Relaxed structures: MgBe2N2

Hydrostatic pressure was applied to MgBe2N2. The atoms and the lattice relaxed at each pressure.

MgBe2N2 (P-3m1), relaxed in PBEsol (VASP):
{"group": "P-3m1", "cell": {"a": 2.94, "c": 5.066}, "sites": [["Be", "2d", "1/3", "2/3", 0.6284], ["Mg", "1a", 0, 0, 0], ["N", "2d", "1/3", "2/3", 0.2772]]}

MgBe2N2 (P-3m1), at 1.5 GPa, relaxed in PBEsol (VASP):
{"group": "P-3m1", "cell": {"a": 2.932, "c": 5.052}, "sites": [["Be", "2d", "1/3", "2/3", 0.6285], ["Mg", "1a", 0, 0, 0], ["N", "2d", "1/3", "2/3", 0.2769]]}

MgBe2N2 (P-3m1), at 3 GPa, relaxed in PBEsol (VASP):
{"group": "P-3m1", "cell": {"a": 2.925, "c": 5.039}, "sites": [["Be", "2d", "1/3", "2/3", 0.6286], ["Mg", "1a", 0, 0, 0], ["N", "2d", "1/3", "2/3", 0.2767]]}

MgBe2N2 (P-3m1), at 4.5 GPa, relaxed in PBEsol (VASP):
{"group": "P-3m1", "cell": {"a": 2.918, "c": 5.026}, "sites": [["Be", "2d", "1/3", "2/3", 0.6286], ["Mg", "1a", 0, 0, 0], ["N", "2d", "1/3", "2/3", 0.2765]]}
